Computed properties of TiTaNbRu3 (P4mm)

The starting structure is that of NbRu (Pm-3m), with 1/3 of the Nb replaced by Ta and 1/3 of the Nb replaced by Ti in one ordered arrangement.

How was it computed?
r2SCAN: meta-GGA DFT (our DFT code), gave the structure
PBEsol: plane-wave DFT (our DFT code), relaxed for itself

Computing times, on virtual CPUs of a shared AMD EPYC server
Method | k-points | One run
r2SCAN (our DFT code) | 13×13×4 | 49 s on 1 CPU
PBEsol (our DFT code) | 13×13×4 | 48 s on 1 CPU
OFR2 (VASP) | 13×13×4 | not given
r2SCAN+rVV10 (our DFT code) | 13×13×4 | 51 s on 1 CPU
HSE12 (our DFT code) | 11×11×3 | 2.4 min on 4 CPUs
HSE06 (our DFT code) | 11×11×3 | 1.7 min on 4 CPUs
PBEsol+DMFT (w2dynamics) | 14×14×4 | not given
One run is the wall time to compute the 6-atom cell from scratch, at fixed geometry with those k-points, plus any analysis of its bands, orbitals and charges, which differs between methods. DMFT's k-points and times are for primitive cells, which can have fewer atoms, and one run covers its bands and all the iterations of its loop.

The plasma energy is the unscreened one, from the bands' slopes on the Fermi surface, which was sampled on a fine grid of its own, and not on the k-mesh. It is not the plasmon's energy, which is shifted by transitions between bands. Among metals that have been measured, Drude fits to optical data mostly come within 10% of such values for simple and noble metals. They are up to about 40% lower for transition metals and their compounds, and lower still for strongly correlated ones. The mean over directions is a root mean square. Spin-orbit coupling can matter with Ta: in tests on metals with 5d elements, it lowered the plasma energy by 5% typically and 17% at most. The product ρλ of resistivity and mean free path follows from the Fermi surface alone, which was sampled on a fine grid of its own, and not on the k-mesh. It assumes one mean free path λ for all electrons, and gives neither ρ nor λ by itself. The smaller it is, the less resistivity a thin film's or wire's surfaces add. As a guide to real films it is rough: among metals that have been measured, fits to resistivity against thickness match it for some, and are larger for most, at times tenfold. The mean over directions is a harmonic one. Spin-orbit coupling can matter with Ta: in tests on W and Pt, it raised ρλ by 10 to 25%.

Where are the atoms?
Tetragonal, P4mm (No. 99), with a = 3.067 Å, c = 9.792 Å
Ti 1a (0, 0, 0.334)
Nb 1a (0, 0, 0.661)
Ru 1b (1/2, 1/2, 0.170), 1b (1/2, 1/2, 0.480), 1b (1/2, 1/2, 0.849)
Ta 1a (0, 0, 0.005)

What does the calculation predict?
Formation energy (eV/atom): r2SCAN gives −0.496, PBEsol gives −0.421
Volume per atom (Å³): r2SCAN gives 15.35, PBEsol gives 15.06
Drude plasma energy (mean over directions), in eV: r2SCAN gives 4.52, PBEsol gives 4.68
Resistivity times mean free path, ρλ (mean over directions), in 10⁻¹⁶ Ω m²: r2SCAN gives 10.2, PBEsol gives 9.1

It has no band gap in r2SCAN, and the states at the Fermi level are mainly Ru d and Nb d. It has none in HSE12 or HSE06 either. Dynamical mean-field theory (PBEsol+DMFT in w2dynamics; U = 3 eV and J = 0.48 eV on Nb d; U = 4.7 eV and J = 0.62 eV on Ru d; U = 3.7 eV and J = 0.57 eV on Ti d) describes the paramagnet at 600 K. Such results depend on U and J. The paramagnet is a Fermi liquid. It has a mass enhancement of 1.1 and no large unscreened d moment.

What is known of its stability?
At 0 K, PBEsol finds an imaginary vibration in a supercell of 192 atoms, which may only come from too few k-points.